Relaxed structures: InAl5N3As3

In InAl5N3As3, one As atom in 9 (site 2 of 3) was replaced by P, Ge or Se. All runs used one cell of 36 atoms, in which the atoms and the lattice relaxed.

P substituting for As (site 2 of 3) in InAl5N3As3 (Cm), 1 in 9, relaxed in r2SCAN:
36
Lattice="6.6433 -5.4287 -0.0043 6.6433 5.4287 -0.0043 -2.1485 0 8.2788" pbc="T T T"
In 10.395 -1.81 0.28
In 3.763 0.002 0.273
In 10.406 1.807 0.268
Al 6.823 -3.618 0.748
Al 6.823 -0.001 0.748
Al 6.82 3.619 0.749
As 1.508 0 1.446
As 8.151 1.81 1.442
As 8.139 -1.81 1.472
N 5.305 -3.624 1.868
N 5.305 0.005 1.868
N 5.3 3.619 1.861
Al 5.262 -1.81 2.818
Al 11.861 -0.004 2.786
Al 5.218 1.814 2.79
Al 8.534 -1.81 3.848
Al 1.958 -0.006 3.805
Al 8.601 1.816 3.801
As 3.344 -1.81 4.247
As 9.951 -0.014 4.239
As 3.308 1.824 4.243
P 6.528 -1.81 4.917
As -0.11 0.004 4.902
As 6.533 1.806 4.897
Al 6.477 -3.589 6.402
Al 6.477 -0.03 6.402
Al 6.47 3.619 6.438
Al 3.548 -1.81 6.645
Al 10.192 -0.003 6.635
Al 3.549 1.812 6.639
N 4.489 -3.609 7.157
N 4.489 -0.01 7.157
N 4.486 3.619 7.16
N 1.686 -1.81 7.319
N 8.326 -0.009 7.311
N 1.683 1.819 7.315

P substituting for As (site 2 of 3) in InAl5N3As3 (Cm), 1 in 9, relaxed in PBEsol:
36
Lattice="6.6175 -5.4174 -0.0076 6.6175 5.4174 -0.0076 -2.1443 0 8.2901" pbc="T T T"
In 10.351 -1.806 0.265
In 3.743 0.002 0.261
In 10.361 1.804 0.254
Al 6.798 -3.61 0.739
Al 6.798 -0.002 0.739
Al 6.795 3.612 0.74
As 8.111 -1.806 1.492
As 1.505 0 1.469
As 8.122 1.806 1.461
N 5.275 -3.615 1.857
N 5.275 0.004 1.857
N 5.27 3.612 1.85
Al 11.82 -0.004 2.748
Al 5.25 -1.806 2.785
Al 5.203 1.809 2.756
Al 1.936 -0.007 3.84
Al 8.553 1.813 3.832
Al 8.478 -1.806 3.884
As 3.348 -1.806 4.247
As 9.926 -0.017 4.235
As 3.308 1.823 4.242
P 6.461 -1.806 4.928
As -0.148 0.004 4.913
As 6.47 1.802 4.905
Al 6.447 -3.581 6.425
Al 6.447 -0.031 6.425
Al 6.441 3.612 6.462
Al 10.172 -0.002 6.638
Al 3.554 1.807 6.646
Al 3.553 -1.806 6.652
N 4.478 -3.602 7.157
N 4.478 -0.01 7.157
N 4.474 3.612 7.161
N 1.681 -1.806 7.32
N 8.295 -0.008 7.309
N 1.677 1.814 7.317

Ge substituting for As (site 2 of 3) in InAl5N3As3 (Cm), 1 in 9, relaxed in r2SCAN:
36
Lattice="6.5129 -5.4683 -0.0465 6.5129 5.4683 -0.0465 -2.1594 0 8.4326" pbc="T T T"
In 10.17 -1.823 0.159
In 3.669 0.005 0.219
In 10.182 1.817 0.173
Al 6.688 -3.72 0.719
Al 6.688 0.074 0.719
Al 6.694 3.646 0.733
As 7.922 -1.823 1.371
As 1.503 -0.027 1.548
As 8.016 1.85 1.502
N 5.174 -3.678 1.838
N 5.174 0.032 1.838
N 5.159 3.646 1.834
Al 5.257 -1.823 2.647
Al 11.599 -0.025 2.734
Al 5.086 1.848 2.781
Al 8.221 -1.823 3.752
Al 1.995 -0.025 3.909
Al 8.508 1.848 3.863
As 9.714 -0.086 4.275
As 3.202 1.909 4.321
As 3.463 -1.823 4.367
As 6.401 1.853 4.911
Ge 6.176 -1.823 5.02
As -0.112 -0.031 4.958
Al 6.275 -3.688 6.485
Al 6.275 0.042 6.485
Al 6.289 3.646 6.479
Al 9.935 -0.019 6.7
Al 3.422 1.842 6.746
Al 3.461 -1.823 6.797
N 4.339 -3.729 7.286
N 4.339 0.083 7.286
N 4.368 3.646 7.284
N 1.608 -1.823 7.426
N 8.092 0.001 7.38
N 1.579 1.822 7.426

Ge substituting for As (site 2 of 3) in InAl5N3As3 (Cm), 1 in 9, relaxed in PBEsol:
36
Lattice="6.4351 -5.4771 -0.073 6.4351 5.4771 -0.073 -2.1675 0 8.4864" pbc="T T T"
In 10.036 -1.826 0.091
In 10.034 1.814 0.115
In 3.599 0.011 0.188
Al 6.599 -3.769 0.691
Al 6.599 0.117 0.691
Al 6.621 3.651 0.716
As 7.787 -1.826 1.308
As 7.932 1.862 1.543
As 1.496 -0.037 1.616
N 5.087 -3.702 1.82
N 5.087 0.05 1.82
N 5.072 3.651 1.804
Al 5.214 -1.826 2.535
Al 11.452 -0.041 2.661
Al 5.017 1.867 2.734
Al 7.996 -1.826 3.7
Al 8.45 1.828 3.908
Al 2.015 -0.003 3.981
As 9.587 -0.16 4.262
As 3.152 1.986 4.335
As 3.505 -1.826 4.408
As 6.305 1.87 4.895
As -0.13 -0.044 4.968
Ge 5.976 -1.826 5.07
Al 6.162 -3.731 6.511
Al 6.162 0.08 6.511
Al 6.187 3.651 6.499
Al 9.803 -0.039 6.699
Al 3.368 1.865 6.772
Al 3.412 -1.826 6.869
N 4.271 -3.774 7.304
N 4.271 0.122 7.304
N 4.302 3.651 7.314
N 7.961 -0.002 7.371
N 1.526 1.828 7.444
N 1.564 -1.826 7.46

Se substituting for As (site 2 of 3) in InAl5N3As3 (Cm), 1 in 9, relaxed in r2SCAN:
36
Lattice="6.6364 -5.4348 0.006 6.6364 5.4348 0.006 -2.1335 0 8.3639" pbc="T T T"
In 10.361 -1.812 0.304
In 3.734 -0.003 0.261
In 10.37 1.815 0.267
Al 6.803 -3.639 0.772
Al 6.803 0.016 0.772
Al 6.8 3.623 0.773
As 8.088 -1.812 1.513
As 1.494 -0.006 1.496
As 8.131 1.818 1.502
N 5.271 -3.631 1.868
N 5.271 0.007 1.868
N 5.273 3.623 1.883
Al 5.195 -1.812 2.702
Al 11.846 -0.01 2.806
Al 5.209 1.821 2.8
Al 8.622 -1.812 3.832
Al 1.968 -0.021 3.859
Al 8.605 1.833 3.865
As 3.394 -1.812 4.314
As 9.961 0.005 4.328
As 3.325 1.807 4.322
As -0.113 0.02 4.937
As 6.524 1.792 4.943
Se 6.558 -1.812 4.997
Al 6.491 3.623 6.495
Al 6.499 -3.669 6.572
Al 6.499 0.046 6.572
Al 3.565 -1.812 6.737
Al 10.196 -0.024 6.737
Al 3.559 1.835 6.732
N 4.54 -3.612 7.255
N 4.54 -0.011 7.255
N 4.499 3.623 7.258
N 1.704 -1.812 7.371
N 8.327 -0.011 7.395
N 1.69 1.823 7.389

Se substituting for As (site 2 of 3) in InAl5N3As3 (Cm), 1 in 9, relaxed in PBEsol:
36
Lattice="6.6204 -5.4234 0.0044 6.6204 5.4234 0.0044 -2.1303 0 8.3618" pbc="T T T"
In 10.337 -1.808 0.291
In 3.719 -0.003 0.253
In 10.34 1.811 0.257
Al 6.786 -3.633 0.763
Al 6.786 0.017 0.763
Al 6.786 3.616 0.766
As 8.074 -1.808 1.514
As 1.495 -0.006 1.513
As 8.115 1.813 1.517
N 5.249 -3.624 1.858
N 5.249 0.008 1.858
N 5.253 3.616 1.871
Al 5.181 -1.808 2.679
Al 11.818 -0.009 2.774
Al 5.198 1.816 2.769
Al 8.586 -1.808 3.85
Al 1.951 -0.023 3.888
Al 8.572 1.831 3.892
As 3.399 -1.808 4.313
As 9.95 0.005 4.321
As 3.329 1.803 4.317
As -0.147 0.018 4.939
As 6.474 1.79 4.943
Se 6.512 -1.808 4.999
Al 6.465 3.616 6.512
Al 6.484 -3.663 6.584
Al 6.484 0.047 6.584
Al 3.571 -1.808 6.738
Al 10.196 -0.018 6.734
Al 3.575 1.826 6.729
N 4.529 -3.607 7.242
N 4.529 -0.009 7.242
N 4.498 3.616 7.248
N 1.701 -1.808 7.364
N 8.318 -0.01 7.388
N 1.697 1.818 7.383
